Relaxed structures: LaZn5Ga7

One point defect at a time was put into LaZn5Ga7: Zn vacancy (next to 7 Ga and 3 Zn); La-on-Ga antisite (next to 7 Ga, 1 La and 6 Zn). The perfect cell has 26 atoms. Its lattice was held, and the atoms relaxed.

LaZn5Ga7 (C2), relaxed in r2SCAN+SOC:
{"group": "C2", "cell": {"a": 10.585, "b": 8.977, "c": 5.617, "beta": 122.05}, "sites": [["Ga", "2a", 0, 0.3549, 0], ["Ga", "2a", 0, 0.6464, 0], ["Ga", "2b", 0, 0.7842, 0.5], ["Ga", "4c", 0.1464, 0.5022, 0.6451], ["Ga", "4c", 0.2052, 0.0038, 0.7055], ["La", "2a", 0, 0.0002, 0], ["Zn", "2b", 0, 0.2229, 0.5], ["Zn", "4c", 0.2473, 0.2524, 0.9963], ["Zn", "4c", 0.2475, 0.2524, 0.4987]]}

A neutral Zn vacancy (next to 7 Ga and 3 Zn) in LaZn5Ga7 (C2), 26-atom cell, relaxed in r2SCAN:
25
Lattice="-2.8085 4.4858 -4.4899 2.8085 -4.4858 -4.4899 -8.4251 -4.4855 4.4899" pbc="T T T"
Ga 0.045 -2.541 -4.576
La -2.796 -4.436 -4.459
Ga -2.845 -1.305 -4.505
Ga -2.798 1.302 -4.524
Ga -5.699 -2.617 -4.431
Ga -5.811 -0.044 -3.158
Ga 0.016 -4.476 -2.586
Ga -5.712 -4.45 -2.495
Zn -9.659 -2.295 -2.319
Zn -1.404 -2.211 -2.28
Zn -4.221 2.207 -2.272
Zn -1.486 -6.705 -2.204
Zn -4.364 -2.148 -2.21
Zn -8.358 -0.02 -2.03
Zn -2.824 -0.012 -1.974
Ga -8.269 -4.455 -1.341
Ga -2.858 -4.43 -1.312
Ga -5.782 -3.144 -0.089
Ga -8.314 -1.866 -0.134
Ga -2.84 -1.941 -0.012
La -0.003 -0.051 -0.036
Ga -5.415 -5.823 0.1
Ga -8.344 -4.544 1.299
Zn -9.766 -2.331 2.136
Zn -7.035 -2.244 2.239

A neutral Zn vacancy (next to 7 Ga and 3 Zn) in LaZn5Ga7 (C2), 26-atom cell, relaxed in PBEsol:
25
Lattice="-2.7668 4.469 -4.4906 2.7668 -4.469 -4.4906 -8.2994 -4.4684 4.4906" pbc="T T T"
Ga 0.047 -2.544 -4.569
La -2.748 -4.42 -4.453
Ga -2.795 -1.304 -4.503
Ga -2.75 1.302 -4.526
Ga -5.623 -2.628 -4.437
Ga -5.685 -0.058 -3.143
Ga 0.02 -4.459 -2.597
Ga -5.641 -4.43 -2.505
Zn -9.532 -2.265 -2.31
Zn -1.385 -2.203 -2.278
Zn -4.155 2.194 -2.274
Zn -1.445 -6.693 -2.203
Zn -4.279 -2.162 -2.221
Zn -8.225 -0.02 -2.024
Zn -2.785 -0.014 -1.957
Ga -8.197 -4.431 -1.352
Ga -2.791 -4.427 -1.307
Ga -5.658 -3.126 -0.084
Ga -8.179 -1.834 -0.135
Ga -2.799 -1.921 -0.014
La -0.009 -0.049 -0.044
Ga -5.378 -5.806 0.088
Ga -8.25 -4.51 1.296
Zn -9.635 -2.305 2.138
Zn -6.927 -2.234 2.233

A neutral Zn vacancy (next to 7 Ga and 3 Zn) in LaZn5Ga7 (C2), 26-atom cell, relaxed in r2SCAN+SOC:
25
Lattice="-2.8083 4.486 -4.4887 2.8083 -4.486 -4.4887 -8.425 -4.4861 4.4887" pbc="T T T"
Ga 0.045 -2.541 -4.575
La -2.796 -4.436 -4.458
Ga -2.846 -1.305 -4.504
Ga -2.799 1.302 -4.523
Ga -5.699 -2.618 -4.43
Ga -5.81 -0.044 -3.158
Ga 0.016 -4.476 -2.585
Ga -5.712 -4.451 -2.494
Zn -9.658 -2.296 -2.318
Zn -1.403 -2.21 -2.28
Zn -4.222 2.207 -2.271
Zn -1.486 -6.705 -2.203
Zn -4.365 -2.149 -2.209
Zn -8.358 -0.021 -2.029
Zn -2.824 -0.013 -1.974
Ga -8.268 -4.456 -1.341
Ga -2.858 -4.431 -1.312
Ga -5.783 -3.145 -0.089
Ga -8.314 -1.866 -0.134
Ga -2.84 -1.94 -0.013
La -0.003 -0.051 -0.036
Ga -5.415 -5.824 0.1
Ga -8.342 -4.545 1.299
Zn -9.766 -2.332 2.134
Zn -7.035 -2.244 2.238

A neutral La-on-Ga antisite (next to 7 Ga, 1 La and 6 Zn) in LaZn5Ga7 (C2), 26-atom cell, relaxed in r2SCAN:
26
Lattice="-2.8085 4.4858 -4.4899 2.8085 -4.4858 -4.4899 -8.4251 -4.4855 4.4899" pbc="T T T"
Zn -4.145 -2.291 -6.682
Zn 1.359 -2.178 -6.636
Ga 0 0 -6.595
Zn -1.4 -2.267 -6.525
Ga -5.639 -2.656 -4.486
La -2.808 -4.486 -4.449
Ga 0.024 -2.965 -4.424
Ga -3.042 -1.328 -4.415
Ga -3.048 1.344 -4.436
La 0 0 -3.779
Ga -5.617 0 -3.126
Ga 0.031 -4.566 -2.402
Ga -5.648 -4.406 -2.402
Zn -4.147 -6.658 -2.288
Zn -1.47 -2.314 -2.288
Zn -4.28 -2.194 -2.192
Zn -9.784 -2.307 -2.146
Zn -7.025 -2.219 -2.035
Zn -8.435 0.022 -2.038
Zn -2.799 -0.022 -2.038
Ga -2.808 -4.486 -1.25
La 0 0 -0.437
Ga -2.786 -1.829 0.004
Ga -5.377 -5.829 0.054
Ga -5.383 -3.158 0.075
Ga -8.449 -1.521 0.066

A neutral La-on-Ga antisite (next to 7 Ga, 1 La and 6 Zn) in LaZn5Ga7 (C2), 26-atom cell, relaxed in PBEsol:
26
Lattice="-2.7668 4.469 -4.4906 2.7668 -4.469 -4.4906 -8.2994 -4.4684 4.4906" pbc="T T T"
Zn -4.097 -2.28 -6.682
Zn 1.347 -2.185 -6.65
Ga 0 0 -6.583
Zn -1.396 -2.264 -6.531
Ga -5.559 -2.672 -4.479
La -2.766 -4.469 -4.449
Ga 0.03 -2.942 -4.437
Ga -2.961 -1.331 -4.416
Ga -2.962 1.359 -4.434
La 0 0 -3.768
Ga -5.533 0 -3.125
Ga 0.013 -4.536 -2.4
Ga -5.545 -4.402 -2.4
Zn -4.091 -6.643 -2.285
Zn -1.442 -2.295 -2.285
Zn -9.647 -2.284 -2.16
Zn -4.202 -2.189 -2.191
Zn -6.904 -2.205 -2.04
Zn -8.303 0.018 -2.04
Zn -2.763 -0.017 -2.04
Ga -2.766 -4.469 -1.253
La 0 0 -0.43
Ga -2.74 -1.796 0.011
Ga -5.337 -5.828 0.057
Ga -5.338 -3.138 0.075
Ga -8.329 -1.526 0.053

A neutral La-on-Ga antisite (next to 7 Ga, 1 La and 6 Zn) in LaZn5Ga7 (C2), 26-atom cell, relaxed in r2SCAN+SOC:
26
Lattice="-2.8083 4.486 -4.4887 2.8083 -4.486 -4.4887 -8.425 -4.4861 4.4887" pbc="T T T"
Zn -4.144 -2.292 -6.68
Zn 1.359 -2.179 -6.634
Ga 0 0 -6.594
Zn -1.4 -2.267 -6.524
Ga -5.639 -2.659 -4.485
La -2.808 -4.486 -4.448
Ga 0.023 -2.966 -4.422
Ga -3.043 -1.328 -4.414
Ga -3.049 1.344 -4.435
La 0 0 -3.78
Ga -5.617 0 -3.125
Ga 0.032 -4.565 -2.4
Ga -5.648 -4.407 -2.4
Zn -4.146 -6.659 -2.288
Zn -1.471 -2.313 -2.288
Zn -4.281 -2.194 -2.191
Zn -9.784 -2.307 -2.145
Zn -7.025 -2.219 -2.035
Zn -8.435 0.021 -2.038
Zn -2.799 -0.021 -2.038
Ga -2.808 -4.486 -1.25
La 0 0 -0.437
Ga -2.786 -1.827 0.004
Ga -5.376 -5.83 0.054
Ga -5.382 -3.158 0.075
Ga -8.448 -1.521 0.066
